Relaxed structures: SrLaCuO4

Films of SrLaCuO4 with (100) faces were cut to different thicknesses. Each has the bulk's composition, and bare surfaces. The in-plane lattice was held at the bulk's, and all atoms relaxed.

The (100) surface of SrLaCuO4 (I4mm), 3.8 Å film, relaxed in LDA:
14
Lattice="3.7834 0 0 0 12.1811 0 0 0 14.8915" pbc="T T F"
O 0 11.968 5.936
Sr 1.892 1.74 6.403
La 1.892 10.419 6.614
O 1.892 4.238 6.817
O 0 6.13 6.849
Cu 1.892 6.168 6.79
O 1.892 8.06 6.979
O 0 1.97 7.913
O 1.892 0.039 8.042
Cu 0 0.078 8.101
O 0 10.328 8.074
La 0 4.329 8.278
Sr 0 7.831 8.489
O 1.892 5.878 8.955

The (100) surface of SrLaCuO4 (I4mm), 5.7 Å film, relaxed in LDA:
21
Lattice="3.7834 0 0 0 12.1811 0 0 0 16.783" pbc="T T F"
O 0 11.862 6.071
Cu 1.892 6.17 6.523
Sr 1.892 1.754 6.641
O 0 6.1 6.555
O 1.892 8.192 6.613
La 1.892 10.43 6.555
O 1.892 4.149 6.752
O 0 1.927 8.392
La 0 4.481 8.392
O 1.892 6.171 8.392
Sr 0 7.818 8.392
O 0 10.244 8.392
O 1.892 12.139 8.392
Cu 0 12.17 8.392
O 1.892 4.149 10.031
Sr 1.892 1.754 10.142
O 0 6.1 10.228
O 1.892 8.192 10.17
La 1.892 10.43 10.228
Cu 1.892 6.17 10.26
O 0 11.862 10.712

The (100) surface of SrLaCuO4 (I4mm), 7.6 Å film, relaxed in LDA:
28
Lattice="3.7834 0 0 0 12.1811 0 0 0 18.6745" pbc="T T F"
O 0 12 6.21
Sr 1.892 1.77 6.584
Cu 1.892 6.184 6.631
La 1.892 10.342 6.65
O 0 6.122 6.667
O 1.892 4.206 6.825
O 1.892 8.12 6.762
O 0 2.048 8.132
O 0 10.149 8.222
O 1.892 12.112 8.237
Cu 0 12.177 8.178
La 0 4.439 8.296
Sr 0 7.765 8.473
O 1.892 6.104 8.653
O 0 0.013 10.021
Sr 1.892 1.674 10.201
O 0 6.022 10.437
La 1.892 10.53 10.378
O 1.892 4.059 10.452
Cu 1.892 6.086 10.497
O 1.892 8.139 10.542
O 0 10.297 11.85
O 0 2.029 11.913
O 1.892 0.031 12.008
Cu 0 0.094 12.043
La 0 4.252 12.025
Sr 0 7.861 12.09
O 1.892 5.909 12.464

The (100) surface of SrLaCuO4 (I4mm), 9.5 Å film, relaxed in LDA:
35
Lattice="3.7834 0 0 0 12.1811 0 0 0 20.566" pbc="T T F"
O 0 11.929 6.257
Cu 1.892 6.169 6.478
O 0 6.102 6.551
O 1.892 8.193 6.641
La 1.892 10.391 6.648
Sr 1.892 1.757 6.658
O 1.892 4.138 6.747
Cu 0 0 8.329
O 0 1.99 8.266
La 0 4.454 8.283
Sr 0 7.763 8.369
O 0 10.193 8.42
O 1.892 12.117 8.371
O 1.892 6.099 8.462
O 0 0.004 10.283
Sr 1.892 1.728 10.283
O 1.892 4.118 10.283
O 0 6.043 10.283
Cu 1.892 6.118 10.283
O 1.892 8.187 10.283
La 1.892 10.467 10.283
O 1.892 6.099 12.104
O 0 10.193 12.146
Cu 0 0 12.237
Sr 0 7.763 12.197
O 1.892 12.117 12.195
O 0 1.99 12.3
La 0 4.454 12.283
O 1.892 4.138 13.819
Sr 1.892 1.757 13.908
O 1.892 8.193 13.925
La 1.892 10.391 13.918
O 0 6.102 14.015
Cu 1.892 6.169 14.088
O 0 11.929 14.309
